Relaxed structures: PtNi3Al4

A uniaxial stress strained PtNi3Al4 along [110]. Positive strain is tensile. Indices refer to the conventional cell of the ordered crystal (P4/mmm). The atoms and the rest of the lattice relaxed, so that the only stress is the imposed one.

PtNi3Al4 (P4/mmm), -1.5% uniaxial strain along [110], relaxed in PBEsol (Quantum ESPRESSO):
{"group": "Cmmm", "cell": {"a": 4.032, "b": 4.071, "c": 12.013}, "sites": [["Al", "4k", 0, 0, 0.1422], ["Al", "4k", 0, 0, 0.3805], ["Ni", "2c", 0, 0.5, 0.5], ["Ni", "4l", 0, 0.5, 0.2616], ["Pt", "2b", 0, 0.5, 0]]}

PtNi3Al4 (P4/mmm), -3% uniaxial strain along [110], relaxed in PBEsol (Quantum ESPRESSO):
{"group": "Cmmm", "cell": {"a": 3.97, "b": 4.045, "c": 12.235}, "sites": [["Al", "4k", 0, 0, 0.1428], ["Al", "4k", 0, 0, 0.3809], ["Ni", "2c", 0, 0.5, 0.5], ["Ni", "4l", 0, 0.5, 0.2623], ["Pt", "2b", 0, 0.5, 0]]}

PtNi3Al4 (P4/mmm), -4.5% uniaxial strain along [110], relaxed in PBEsol (Quantum ESPRESSO):
{"group": "Cmmm", "cell": {"a": 3.909, "b": 4.033, "c": 12.409}, "sites": [["Al", "4k", 0, 0, 0.143], ["Al", "4k", 0, 0, 0.3811], ["Ni", "2c", 0, 0.5, 0.5], ["Ni", "4l", 0, 0.5, 0.2625], ["Pt", "2b", 0, 0.5, 0]]}

PtNi3Al4 (P4/mmm), -4.5% uniaxial strain along [110], other dimensions held, relaxed in PBEsol (Quantum ESPRESSO):
{"group": "Cmmm", "cell": {"a": 3.909, "b": 4.093, "c": 11.814}, "sites": [["Al", "4k", 0, 0, 0.143], ["Al", "4k", 0, 0, 0.3808], ["Ni", "2c", 0, 0.5, 0.5], ["Ni", "4l", 0, 0.5, 0.2619], ["Pt", "2b", 0, 0.5, 0]]}
